Relaxed structures: SiGe

A uniaxial stress strained SiGe along [11-20]. Positive strain is tensile. The atoms and the rest of the lattice relaxed, so that the only stress is the imposed one.

SiGe (P-6m2), -1.6% uniaxial strain along [11-20], relaxed in PBE:
{"group": "Amm2", "cell": {"a": 13.057, "b": 3.884, "c": 6.868}, "sites": [["Ge", "4c", 0.3365, 0, 0.6678], ["Ge", "4c", 0.4049, 0, 0.9986], ["Si", "4c", 0.0914, 0, 0.9991], ["Si", "4c", 0.1501, 0, 0.6677]]}

SiGe (P-6m2), -0.8% uniaxial strain along [11-20], relaxed in PBE:
{"group": "Amm2", "cell": {"a": 13.047, "b": 3.916, "c": 6.851}, "sites": [["Ge", "4c", 0.3369, 0, 0.6671], ["Ge", "4c", 0.4048, 0, 0.9994], ["Si", "4c", 0.0916, 0, 0.9996], ["Si", "4c", 0.1502, 0, 0.6671]]}

SiGe (P-6m2), +0.8% uniaxial strain along [11-20], relaxed in PBE:
{"group": "Amm2", "cell": {"a": 13.025, "b": 3.979, "c": 6.824}, "sites": [["Ge", "4c", 0.3371, 0, 0.3338], ["Ge", "4c", 0.4045, 0, 0.9994], ["Si", "4c", 0.0918, 0, 0.9997], ["Si", "4c", 0.15, 0, 0.3338]]}

SiGe (P-6m2), +1.6% uniaxial strain along [11-20], relaxed in PBE:
{"group": "Amm2", "cell": {"a": 13.013, "b": 4.011, "c": 6.8}, "sites": [["Ge", "4c", 0.337, 0, 0.3346], ["Ge", "4c", 0.4044, 0, 0.9985], ["Si", "4c", 0.0919, 0, 0.9991], ["Si", "4c", 0.1497, 0, 0.3345]]}

SiGe (P-6m2), +1.6% uniaxial strain along [11-20], other dimensions held, relaxed in PBE:
{"group": "Amm2", "cell": {"a": 13.036, "b": 4.011, "c": 6.837}, "sites": [["Ge", "4c", 0.3372, 0, 0.3341], ["Ge", "4c", 0.4043, 0, 0.9989], ["Si", "4c", 0.0919, 0, 0.9995], ["Si", "4c", 0.1498, 0, 0.3342]]}
